Zr3AlC2N2 (P3m1)

This crystal was built from Nb3AlC2N2 (P3m1; itself made from NbN by substitution) by replacing Nb by Zr.

The DFT code relaxed the cell in PBEsol, with the DFT code's soft PAW datasets, plane waves to 420 eV, Gaussian smearing of 0.1 eV. A copy was also relaxed with r2SCAN.

Computing times, on virtual CPUs of a shared AMD EPYC server
Method | k-points | One run
PBEsol | 13×13×3 | 30 s on 1 CPU
r2SCAN | 13×13×3 | 54 s on 1 CPU
HSE06 | 11×11×3 | 71 s on 4 CPUs
HISS+SOC | 11×11×3 | 4.4 min on 12 CPUs
One run is the wall time to compute the 8-atom cell from scratch, at fixed geometry with those k-points, plus any analysis of its bands, orbitals and charges, which differs between methods.

The cell's proportions changed by 45% as it relaxed. The formation energy's elemental references include diamond-cubic C. The resistivity is only the part that phonons cause in a perfect, ordered crystal, by the Boltzmann equation with harmonic phonons and no thermal expansion. In tests, half of 74 compounds measured 1.1 to 2 times r2SCAN's value, or 1.2 to 2.1 times PBEsol's, in part from their defects. A quarter measured more, carbides often several times as much, and a few about a third less than was computed. The mean over directions is the inverse of the mean conductivity, and is near a polycrystal's value.

The crystal is trigonal (P3m1). Its primitive cell in JSON:
{"lattice_angstrom": [[3.7512, 0.0, 0.0], [-1.8756, 3.2486, 0.0], [0.0, 0.0, 8.9822]], "species": ["C", "C", "N", "N", "Al", "Zr", "Zr", "Zr"], "fractional": [[0.6667, 0.3333, 0.221], [0.0, 0.0, 0.4865], [0.6667, 0.3333, 0.7261], [0.0, 0.0, 0.9517], [0.0, 0.0, 0.7174], [0.6667, 0.3333, 0.9638], [0.0, 0.0, 0.2228], [0.6667, 0.3333, 0.4807]]}

At 0 K, PBEsol finds no imaginary vibration in a supercell of 256 atoms, though r2SCAN finds an imaginary vibration in a supercell of 256 atoms, which may only come from too few k-points.

Property | PBEsol | r2SCAN
Formation energy (eV/atom) | −0.929 | −1.062
Volume per atom (Å³) | 13.68 | 13.93
Resistivity from phonons at 300 K (mean over directions), in μΩ cm | 51.1 | n/a
Bulk modulus (GPa) | 189 | n/a

It has no band gap in PBEsol, and the states at the Fermi level are mainly Zr d. It has none in HSE06 or HISS+SOC either. The machine-learned potential MACE-MPA-0 has no result, as it relaxes the parent to another structure.